Relaxed structures: WCo2Ni

One point defect at a time was put into WCo2Ni: Co vacancy; W-on-Ni antisite; Co-on-W antisite. The perfect cell has 32 atoms. Its lattice was held, and the atoms relaxed.

A neutral Co vacancy in WCo2Ni (P4/mmm), 32-atom cell, relaxed in r2SCAN:
{"group": "Immm", "cell": {"a": 7.244, "b": 7.244, "c": 13.872}, "sites": [["Co", "2b", 0, 0.5, 0.5], ["Co", "2c", 0, 0, 0.5], ["Co", "2d", 0, 0.5, 0], ["Co", "4i", 0, 0, 0.2474], ["Co", "4j", 0, 0.5, 0.2544], ["Co", "8k", 0.25, 0.25, 0.25], ["Co", "8n", 0.2467, 0.2501, 0.5], ["Ni", "8l", 0, 0.2493, 0.3747], ["Ni", "8l", 0, 0.2513, 0.1259], ["W", "8m", 0.2424, 0, 0.1203], ["W", "8m", 0.2497, 0.5, 0.1259]]}

A neutral Co vacancy in WCo2Ni (P4/mmm), 32-atom cell, relaxed in PBEsol:
{"group": "Immm", "cell": {"a": 7.224, "b": 7.224, "c": 13.851}, "sites": [["Co", "2b", 0, 0.5, 0.5], ["Co", "2c", 0, 0, 0.5], ["Co", "2d", 0, 0.5, 0], ["Co", "4i", 0, 0, 0.2476], ["Co", "4j", 0, 0.5, 0.2544], ["Co", "8k", 0.25, 0.25, 0.25], ["Co", "8n", 0.2473, 0.2498, 0.5], ["Ni", "8l", 0, 0.2495, 0.3747], ["Ni", "8l", 0, 0.2513, 0.1257], ["W", "8m", 0.2425, 0, 0.1205], ["W", "8m", 0.2499, 0.5, 0.1259]]}

A neutral W-on-Ni antisite in WCo2Ni (P4/mmm), 32-atom cell, relaxed in r2SCAN:
{"group": "I4/mmm", "cell": {"a": 7.244, "c": 13.872}, "sites": [["Co", "16n", 0, 0.2505, 0.3736], ["Co", "16n", 0, 0.2569, 0.1273], ["Ni", "2b", 0, 0, 0.5], ["Ni", "4c", 0, 0.5, 0], ["Ni", "4d", 0, 0.5, 0.25], ["Ni", "4e", 0, 0, 0.2502], ["W", "2a", 0, 0, 0], ["W", "8f", 0.25, 0.25, 0.25], ["W", "8h", 0.2457, 0.2457, 0.5]]}

A neutral W-on-Ni antisite in WCo2Ni (P4/mmm), 32-atom cell, relaxed in PBEsol:
{"group": "I4/mmm", "cell": {"a": 7.224, "c": 13.851}, "sites": [["Co", "16n", 0, 0.2503, 0.1265], ["Co", "16n", 0, 0.2568, 0.373], ["Ni", "2a", 0, 0, 0], ["Ni", "4c", 0, 0.5, 0], ["Ni", "4d", 0, 0.5, 0.25], ["Ni", "4e", 0, 0, 0.25], ["W", "2b", 0, 0, 0.5], ["W", "8f", 0.25, 0.25, 0.25], ["W", "8h", 0.2455, 0.2455, 0]]}

A neutral Co-on-W antisite in WCo2Ni (P4/mmm), 32-atom cell, spin-polarized, relaxed in r2SCAN (doubtful):
{"group": "I4/mmm", "cell": {"a": 7.244, "c": 13.872}, "sites": [["Co", "2a", 0, 0, 0], ["Co", "16n", 0, 0.2469, 0.1241], ["Co", "16n", 0, 0.2479, 0.375], ["Ni", "8f", 0.25, 0.25, 0.25], ["Ni", "8h", 0.2489, 0.2489, 0.5], ["W", "2b", 0, 0, 0.5], ["W", "4c", 0, 0.5, 0], ["W", "4d", 0, 0.5, 0.25], ["W", "4e", 0, 0, 0.2503]]}

A neutral Co-on-W antisite in WCo2Ni (P4/mmm), 32-atom cell, spin-polarized, relaxed in PBEsol:
{"group": "I4/mmm", "cell": {"a": 7.224, "c": 13.851}, "sites": [["Co", "2a", 0, 0, 0], ["Co", "16n", 0, 0.2489, 0.3756], ["Co", "16n", 0, 0.2496, 0.125], ["Ni", "8f", 0.25, 0.25, 0.25], ["Ni", "8h", 0.2479, 0.2479, 0], ["W", "2b", 0, 0, 0.5], ["W", "4c", 0, 0.5, 0], ["W", "4d", 0, 0.5, 0.25], ["W", "4e", 0, 0, 0.25]]}
